Relaxed structures: TaPI

Shear strain was applied to TaPI between [11-20] and [1-100]. The strain is the decrease of the right angle between them, in hundredths of a radian. Indices refer to the conventional cell of the ordered crystal (P-6m2). Only the atoms relaxed in the strained cells.

TaPI (P-6m2), unstable to distortion according to a learned potential, relaxed in r2SCAN+D3(BJ) (VASP):
{"group": "P-6m2", "cell": {"a": 3.636, "c": 24.313}, "sites": [["I", "2g", 0, 0, 0.4226], ["I", "2i", "2/3", "1/3", 0.1751], ["P", "2g", 0, 0, 0.0497], ["P", "2i", "2/3", "1/3", 0.3121], ["Ta", "1c", "1/3", "2/3", 0], ["Ta", "1d", "1/3", "2/3", 0.5], ["Ta", "2h", "1/3", "2/3", 0.2572]]}

TaPI (P-6m2), unstable to distortion according to a learned potential, relaxed in PBE+D3(BJ) (VASP):
{"group": "P-6m2", "cell": {"a": 3.577, "c": 23.706}, "sites": [["I", "2g", 0, 0, 0.4197], ["I", "2i", "2/3", "1/3", 0.1699], ["P", "2g", 0, 0, 0.055], ["P", "2i", "2/3", "1/3", 0.3123], ["Ta", "1c", "1/3", "2/3", 0], ["Ta", "1d", "1/3", "2/3", 0.5], ["Ta", "2h", "1/3", "2/3", 0.2539]]}

TaPI (P-6m2), +1.5% shear strain between [11-20] and [1-100], relaxed in r2SCAN+D3(BJ) (VASP):
{"group": "Pm", "cell": {"a": 3.612, "b": 24.308, "c": 3.636, "beta": 119.35}, "sites": [["I", "2c", 0.333, 0.0774, 0.6646], ["I", "2c", 0.9998, 0.325, 0.0021], ["P", "2c", 0.3342, 0.4503, 0.6668], ["P", "2c", 0.9997, 0.188, 0.0008], ["Ta", "1a", 0.6664, 0, 0.3289], ["Ta", "1b", 0.6676, 0.5, 0.33], ["Ta", "2c", 0.6664, 0.2429, 0.3363]]}

TaPI (P-6m2), +1.5% shear strain between [11-20] and [1-100], relaxed in PBE+D3(BJ) (VASP):
{"group": "Pm", "cell": {"a": 3.554, "b": 23.704, "c": 3.578, "beta": 119.35}, "sites": [["I", "2c", 0.3335, 0.0803, 0.6644], ["I", "2c", 0, 0.3301, 0.0024], ["P", "2c", 0.3333, 0.4451, 0.6659], ["P", "2c", 0.9999, 0.1877, 0.0012], ["Ta", "1a", 0.6668, 0, 0.3287], ["Ta", "1b", 0.6666, 0.5, 0.3296], ["Ta", "2c", 0.6666, 0.2461, 0.337]]}

TaPI (P-6m2), +3% shear strain between [11-20] and [1-100], relaxed in r2SCAN+D3(BJ) (VASP):
{"group": "Pm", "cell": {"a": 3.589, "b": 24.308, "c": 3.636, "beta": 118.71}, "sites": [["I", "2c", 0.333, 0.0774, 0.6618], ["I", "2c", 0.9995, 0.325, 0.004], ["P", "2c", 0.335, 0.4503, 0.668], ["P", "2c", 0.9992, 0.1881, 0.0013], ["Ta", "1a", 0.6664, 0, 0.3237], ["Ta", "1b", 0.6685, 0.5, 0.328], ["Ta", "2c", 0.6658, 0.2429, 0.3391]]}

TaPI (P-6m2), +3% shear strain between [11-20] and [1-100], relaxed in PBE+D3(BJ) (VASP):
{"group": "Pm", "cell": {"a": 3.531, "b": 23.704, "c": 3.578, "beta": 118.71}, "sites": [["I", "2c", 0, 0.3301, 0.0047], ["I", "2c", 0.3338, 0.0803, 0.662], ["P", "2c", 0.3329, 0.4451, 0.6654], ["P", "2c", 0.9999, 0.1878, 0.0023], ["Ta", "1a", 0.6673, 0, 0.324], ["Ta", "1b", 0.6665, 0.5, 0.3261], ["Ta", "2c", 0.6665, 0.2461, 0.3406]]}

TaPI (P-6m2), +4.5% shear strain between [11-20] and [1-100], relaxed in r2SCAN+D3(BJ) (VASP):
{"group": "Pm", "cell": {"a": 3.565, "b": 24.308, "c": 3.637, "beta": 118.05}, "sites": [["I", "2c", 0.3329, 0.0774, 0.6597], ["I", "2c", 0.9999, 0.3251, 0.0064], ["P", "2c", 0.3348, 0.4503, 0.6679], ["P", "2c", 0.9992, 0.1882, 0.0022], ["Ta", "1a", 0.6663, 0, 0.3188], ["Ta", "1b", 0.6687, 0.5, 0.3246], ["Ta", "2c", 0.6658, 0.243, 0.3422]]}

TaPI (P-6m2), +4.5% shear strain between [11-20] and [1-100], relaxed in PBE+D3(BJ) (VASP):
{"group": "Pm", "cell": {"a": 3.508, "b": 23.704, "c": 3.578, "beta": 118.05}, "sites": [["I", "2c", 0.0003, 0.3302, 0.0072], ["I", "2c", 0.3341, 0.0803, 0.6595], ["P", "2c", 0.3324, 0.4451, 0.6648], ["P", "2c", 0, 0.1878, 0.0034], ["Ta", "1a", 0.6677, 0, 0.3191], ["Ta", "1b", 0.6661, 0.5, 0.3225], ["Ta", "2c", 0.6664, 0.2462, 0.3443]]}
